Computed properties of Ru4Rh2NiAl7 (C2/m)

This crystal was modelled from Ru4Co2NiAl7 (C2/m; itself made from RuAl by substitution) by replacing Co by Rh.

How was it computed?
The geometry is from PBEsol (our DFT code, 420 eV cutoff) under symmetry constraints. Single-point runs followed with the hybrid HSE06 (our DFT code). Values from the machine-learned potential PET-OMat-S follow a separate relaxation.

Computing times, on virtual CPUs of a shared AMD EPYC server
Method | k-points | One run
PBEsol (our DFT code) | 7×7×7 | 81 s on 1 CPU
r2SCAN (VASP) | 7×7×7 | not given
HSE06 (our DFT code) | 7×7×7 | 56 s on 12 CPUs
HISS (our DFT code) | 7×7×7 | 56 s on 12 CPUs
PET-OMat-S | n/a | 1 s on 1 CPU
One run is the wall time to compute the 14-atom cell from scratch, at fixed geometry with those k-points, plus any analysis of its bands, orbitals and charges, which differs between methods.

The properties listed below are for a state with no moment on Ni. HSE06 tends to make a metal's bands too wide and its moments too large, so a GGA is often nearer to measurement. The density of states is a broadened average over interpolated bands, and can be 20% or more from the value at the Fermi level itself.

What does the calculation predict?
Formation energy (eV/atom): PBEsol gives −0.820, PET-OMat-S gives −0.816
Volume per atom (Å³): PBEsol gives 12.93, PET-OMat-S gives 13.29
Bulk modulus (GPa): PBEsol gives 212, PET-OMat-S gives 190
Density of states within 0.4 eV of E_F (states/eV per atom): PBEsol gives 0.34, HSE06 gives 0.20

It has no band gap in PBEsol. It has none in HSE06 or HISS either.

What is known of its stability?
At 0 K, PBEsol finds no imaginary vibration at the zone centre.

Where are the atoms?
The crystal is monoclinic (C2/m). Its primitive cell in POSCAR format:
Ru4Rh2NiAl7
1.0
0 -4.1821 0
-6.2702 2.091 -0.003
-0.7 2.091 -6.9024
Al Rh Ni Ru
7 2 1 4
Direct
0.4268 0.6426 0.2111
0.8562 0.7832 0.9293
0.2861 0.9284 0.6437
0.7139 0.0716 0.3563
0.1438 0.2168 0.0707
0.5732 0.3574 0.7889
0 0.5 0.5
0.358 0.2841 0.4319
0.642 0.7159 0.5681
0.5 0 0
0.0704 0.8612 0.2797
0.9296 0.1388 0.7203
0.7845 0.4246 0.1444
0.2155 0.5754 0.8556